Relaxed structures: BaCu3O4

In BaCu3O4, a fraction x of the Cu atoms was replaced by Pd. Every composition used one cell of 16 atoms with 6 of these sites, and the atoms and the lattice relaxed.

BaCu2PdO4 (Ama2), unstable to distortion according to a learned potential, relaxed in PBEsol (VASP):
{"group": "Ama2", "cell": {"a": 5.865, "b": 8.272, "c": 8.246}, "sites": [["Ba", "4b", 0.25, 0.2494, 0.7499], ["Cu", "4a", 0, 0, 0.9954], ["Cu", "4b", 0.25, 0.3773, 0.1286], ["O", "4a", 0, 0, 0.2472], ["O", "4a", 0, 0, 0.7525], ["O", "8c", 0.0015, 0.2474, 0.0004], ["Pd", "4b", 0.25, 0.1275, 0.3756]]}

BaCuPd2O4 (Ama2), relaxed in PBEsol (VASP):
{"group": "Ama2", "cell": {"a": 5.881, "b": 8.338, "c": 8.31}, "sites": [["Ba", "4b", 0.25, 0.2494, 0.7502], ["Cu", "4b", 0.25, 0.377, 0.3708], ["O", "4a", 0, 0, 0.2502], ["O", "4a", 0, 0, 0.752], ["O", "8c", 0.0014, 0.251, 0.4997], ["Pd", "4a", 0, 0, 0.503], ["Pd", "4b", 0.25, 0.127, 0.1245]]}

Ba2CuPd5O8 (P-4m2), relaxed in PBEsol (VASP):
{"group": "P-4m2", "cell": {"a": 5.912, "c": 5.889}, "sites": [["Ba", "2g", 0, 0.5, 0.2492], ["Cu", "1b", 0.5, 0.5, 0], ["O", "4h", 0.2513, 0.2513, 0], ["O", "4i", 0.2505, 0.2505, 0.5], ["Pd", "1c", 0.5, 0.5, 0.5], ["Pd", "4j", 0, 0.2479, 0.7531]]}

BaPd3O4 (Pm-3n), relaxed in PBEsol (VASP):
{"group": "Pm-3n", "cell": {"a": 5.923}, "sites": [["Ba", "2a", 0, 0, 0], ["O", "8e", 0.25, 0.25, 0.25], ["Pd", "6c", 0, 0.5, 0.25]]}
